Relaxed structures: TaWC

One point defect at a time was put into TaWC: Ta vacancy; W vacancy. The perfect cell has 27 atoms. Its lattice was held, and the atoms relaxed.

TaWC (P3m1), relaxed in r2SCAN:
{"group": "P3m1", "cell": {"a": 3.087, "c": 4.758}, "sites": [["C", "1a", 0, 0, 0.0053], ["Ta", "1b", "1/3", "2/3", 0.7437], ["W", "1c", "2/3", "1/3", 0.2509]]}

A neutral Ta vacancy in TaWC (P3m1), 27-atom cell, relaxed in r2SCAN:
{"group": "R3m", "cell": {"a": 9.261, "c": 14.274}, "sites": [["C", "9b", 0.22, 0.44, 0.7796], ["C", "9b", 0.2216, 0.4432, 0.4446], ["C", "9b", 0.2218, 0.4436, 0.1131], ["Ta", "3a", 0, 0, 0.3591], ["Ta", "3a", 0, 0, 0.6927], ["Ta", "18c", 0.0045, 0.3365, 0.6934], ["W", "9b", 0.107, 0.2141, 0.1917], ["W", "9b", 0.1093, 0.2186, 0.8627], ["W", "9b", 0.1094, 0.5547, 0.1955]]}

A neutral W vacancy in TaWC (P3m1), 27-atom cell, relaxed in r2SCAN:
{"group": "R3m", "cell": {"a": 9.261, "c": 14.274}, "sites": [["C", "9b", 0.1013, 0.5506, 0.5566], ["C", "9b", 0.1097, 0.5549, 0.8903], ["C", "9b", 0.1103, 0.2206, 0.5581], ["Ta", "9b", 0.2163, 0.1082, 0.8094], ["Ta", "9b", 0.219, 0.1095, 0.1349], ["Ta", "9b", 0.2222, 0.1111, 0.4684], ["W", "3a", 0, 0, 0.3044], ["W", "3a", 0, 0, 0.6411], ["W", "18c", 0.0014, 0.3344, 0.9714]]}

A neutral W vacancy in TaWC (P3m1), 27-atom cell, relaxed in PBEsol:
{"group": "R3m", "cell": {"a": 9.218, "c": 14.221}, "sites": [["C", "9b", 0.1029, 0.5515, 0.5574], ["C", "9b", 0.1101, 0.5551, 0.89], ["C", "9b", 0.1105, 0.221, 0.5581], ["Ta", "9b", 0.2165, 0.1083, 0.8091], ["Ta", "9b", 0.2196, 0.1098, 0.1351], ["Ta", "9b", 0.2221, 0.111, 0.4688], ["W", "3a", 0, 0, 0.3038], ["W", "3a", 0, 0, 0.6407], ["W", "18c", 0.0014, 0.3346, 0.9713]]}
